Relaxed structures: Fe4PtPd

A uniaxial stress strained Fe4PtPd along [001]. Positive strain is tensile. The atoms and the rest of the lattice relaxed, so that the only stress is the imposed one.

Fe4PtPd (F-43m), spin-polarized, relaxed in LDA (Quantum ESPRESSO):
{"group": "F-43m", "cell": {"a": 6.579}, "sites": [["Fe", "16e", 0.1252, 0.1252, 0.3748], ["Pd", "4a", 0, 0, 0], ["Pt", "4d", 0.25, 0.25, 0.75]]}

Fe4PtPd (F-43m), spin-polarized, relaxed in r2SCAN+rVV10 (VASP):
{"group": "F-43m", "cell": {"a": 6.764}, "sites": [["Fe", "16e", 0.1247, 0.1247, 0.3753], ["Pd", "4a", 0, 0, 0], ["Pt", "4d", 0.25, 0.25, 0.75]]}

Fe4PtPd (F-43m), -1% uniaxial strain along [001], spin-polarized, relaxed in PBEsol (VASP):
{"group": "I-4m2", "cell": {"a": 4.72, "c": 6.586}, "sites": [["Fe", "8i", 0, 0.2504, 0.3748], ["Pd", "2a", 0, 0, 0], ["Pt", "2d", 0, 0.5, 0.75]]}

Fe4PtPd (F-43m), -1% uniaxial strain along [001], spin-polarized, relaxed in LDA (Quantum ESPRESSO):
{"group": "I-4m2", "cell": {"a": 4.668, "c": 6.513}, "sites": [["Fe", "8i", 0, 0.2505, 0.3748], ["Pd", "2a", 0, 0, 0], ["Pt", "2d", 0, 0.5, 0.75]]}

Fe4PtPd (F-43m), -1% uniaxial strain along [001], spin-polarized, relaxed in r2SCAN+rVV10 (VASP):
{"group": "I-4m2", "cell": {"a": 4.801, "c": 6.696}, "sites": [["Fe", "8i", 0, 0.2495, 0.3753], ["Pd", "2a", 0, 0, 0], ["Pt", "2d", 0, 0.5, 0.75]]}

Fe4PtPd (F-43m), +1% uniaxial strain along [001], spin-polarized, relaxed in PBEsol (VASP):
{"group": "I-4m2", "cell": {"a": 4.689, "c": 6.719}, "sites": [["Fe", "8i", 0, 0.2504, 0.3748], ["Pd", "2a", 0, 0, 0], ["Pt", "2d", 0, 0.5, 0.75]]}

Fe4PtPd (F-43m), +1% uniaxial strain along [001], spin-polarized, relaxed in LDA (Quantum ESPRESSO):
{"group": "I-4m2", "cell": {"a": 4.636, "c": 6.644}, "sites": [["Fe", "8i", 0, 0.2505, 0.3747], ["Pd", "2a", 0, 0, 0], ["Pt", "2d", 0, 0.5, 0.75]]}

Fe4PtPd (F-43m), +1% uniaxial strain along [001], spin-polarized, relaxed in r2SCAN+rVV10 (VASP):
{"group": "I-4m2", "cell": {"a": 4.766, "c": 6.832}, "sites": [["Fe", "8i", 0, 0.2495, 0.3752], ["Pd", "2a", 0, 0, 0], ["Pt", "2d", 0, 0.5, 0.75]]}

Fe4PtPd (F-43m), +2% uniaxial strain along [001], spin-polarized, relaxed in PBEsol (VASP):
{"group": "I-4m2", "cell": {"a": 4.674, "c": 6.786}, "sites": [["Fe", "8i", 0, 0.2503, 0.3747], ["Pd", "2a", 0, 0, 0], ["Pt", "2d", 0, 0.5, 0.75]]}

Fe4PtPd (F-43m), +2% uniaxial strain along [001], spin-polarized, relaxed in LDA (Quantum ESPRESSO):
{"group": "I-4m2", "cell": {"a": 4.621, "c": 6.71}, "sites": [["Fe", "8i", 0, 0.2504, 0.3747], ["Pd", "2a", 0, 0, 0], ["Pt", "2d", 0, 0.5, 0.75]]}

Fe4PtPd (F-43m), +2% uniaxial strain along [001], spin-polarized, relaxed in r2SCAN+rVV10 (VASP):
{"group": "I-4m2", "cell": {"a": 4.75, "c": 6.899}, "sites": [["Fe", "8i", 0, 0.2494, 0.3752], ["Pd", "2a", 0, 0, 0], ["Pt", "2d", 0, 0.5, 0.75]]}

Fe4PtPd (F-43m), +2% uniaxial strain along [001], other dimensions held, spin-polarized, relaxed in PBEsol (VASP):
{"group": "I-4m2", "cell": {"a": 4.704, "c": 6.786}, "sites": [["Fe", "8i", 0, 0.2504, 0.3747], ["Pd", "2a", 0, 0, 0], ["Pt", "2d", 0, 0.5, 0.75]]}

Fe4PtPd (F-43m), +2% uniaxial strain along [001], other dimensions held, spin-polarized, relaxed in LDA (Quantum ESPRESSO):
{"group": "I-4m2", "cell": {"a": 4.652, "c": 6.71}, "sites": [["Fe", "8i", 0, 0.2505, 0.3747], ["Pd", "2a", 0, 0, 0], ["Pt", "2d", 0, 0.5, 0.75]]}

Fe4PtPd (F-43m), +2% uniaxial strain along [001], other dimensions held, spin-polarized, relaxed in r2SCAN+rVV10 (VASP):
{"group": "I-4m2", "cell": {"a": 4.783, "c": 6.899}, "sites": [["Fe", "8i", 0, 0.2494, 0.3752], ["Pd", "2a", 0, 0, 0], ["Pt", "2d", 0, 0.5, 0.75]]}
